Relaxed structures: LiGaW2O8

Shear strain was applied to LiGaW2O8 between [001] and [010]. The strain is the decrease of the right angle between them, in hundredths of a radian. Indices refer to the conventional cell of the ordered crystal (P2/c). Only the atoms relaxed in the strained cells.

LiGaW2O8 (P2/c), relaxed in PBEsol (Quantum ESPRESSO):
{"group": "P2/c", "cell": {"a": 9.306, "b": 5.657, "c": 4.891, "beta": 90.41}, "sites": [["Ga", "2e", 0, 0.3316, 0.25], ["Li", "2f", 0.5, 0.3428, 0.25], ["O", "4g", 0.1138, 0.3821, 0.59], ["O", "4g", 0.1305, 0.1175, 0.0745], ["O", "4g", 0.3485, 0.1005, 0.4378], ["O", "4g", 0.3731, 0.3801, 0.9], ["W", "4g", 0.2504, 0.1821, 0.7562]]}

LiGaW2O8 (P2/c), +1.5% shear strain between [001] and [010], relaxed in PBEsol (Quantum ESPRESSO):
{"group": "P-1", "cell": {"a": 4.891, "b": 5.657, "c": 9.306, "alpha": 89.99, "beta": 89.59, "gamma": 89.14}, "sites": [["Ga", "2i", 0.2501, 0.3315, 0.9988], ["Li", "2i", 0.2504, 0.3427, 0.5004], ["O", "2i", 0.0612, 0.1005, 0.3485], ["O", "2i", 0.0741, 0.1174, 0.8692], ["O", "2i", 0.0906, 0.6179, 0.8864], ["O", "2i", 0.1015, 0.6199, 0.3734], ["O", "2i", 0.4016, 0.6201, 0.6271], ["O", "2i", 0.4106, 0.6179, 0.114], ["O", "2i", 0.4251, 0.1176, 0.1302], ["O", "2i", 0.4369, 0.1005, 0.6516], ["W", "2i", 0.2452, 0.8178, 0.2517], ["W", "2i", 0.2575, 0.8179, 0.7509]]}

LiGaW2O8 (P2/c), +3% shear strain between [001] and [010], relaxed in PBEsol (Quantum ESPRESSO):
{"group": "P-1", "cell": {"a": 4.891, "b": 5.658, "c": 9.306, "alpha": 89.99, "beta": 89.59, "gamma": 88.28}, "sites": [["Ga", "2i", 0.2502, 0.3311, 0.9975], ["Li", "2i", 0.2507, 0.3426, 0.5009], ["O", "2i", 0.0602, 0.1006, 0.3485], ["O", "2i", 0.0736, 0.1172, 0.8688], ["O", "2i", 0.091, 0.6179, 0.8865], ["O", "2i", 0.1029, 0.6199, 0.3737], ["O", "2i", 0.4032, 0.6202, 0.6272], ["O", "2i", 0.4114, 0.6179, 0.1142], ["O", "2i", 0.4248, 0.1177, 0.1299], ["O", "2i", 0.436, 0.1005, 0.6515], ["W", "2i", 0.2466, 0.8175, 0.2531], ["W", "2i", 0.2587, 0.8178, 0.7522]]}

LiGaW2O8 (P2/c), +4.5% shear strain between [001] and [010], relaxed in PBEsol (Quantum ESPRESSO):
{"group": "P-1", "cell": {"a": 4.892, "b": 5.658, "c": 9.306, "alpha": 89.98, "beta": 89.59, "gamma": 87.42}, "sites": [["Ga", "2i", 0.2502, 0.3304, 0.9962], ["Li", "2i", 0.251, 0.3423, 0.5012], ["O", "2i", 0.0591, 0.1008, 0.3486], ["O", "2i", 0.0731, 0.1169, 0.8684], ["O", "2i", 0.0913, 0.6179, 0.8867], ["O", "2i", 0.1042, 0.6201, 0.3741], ["O", "2i", 0.4049, 0.6203, 0.6273], ["O", "2i", 0.4123, 0.6181, 0.1144], ["O", "2i", 0.4245, 0.1178, 0.1297], ["O", "2i", 0.4351, 0.1005, 0.6515], ["W", "2i", 0.2482, 0.8173, 0.2545], ["W", "2i", 0.2599, 0.8175, 0.7535]]}
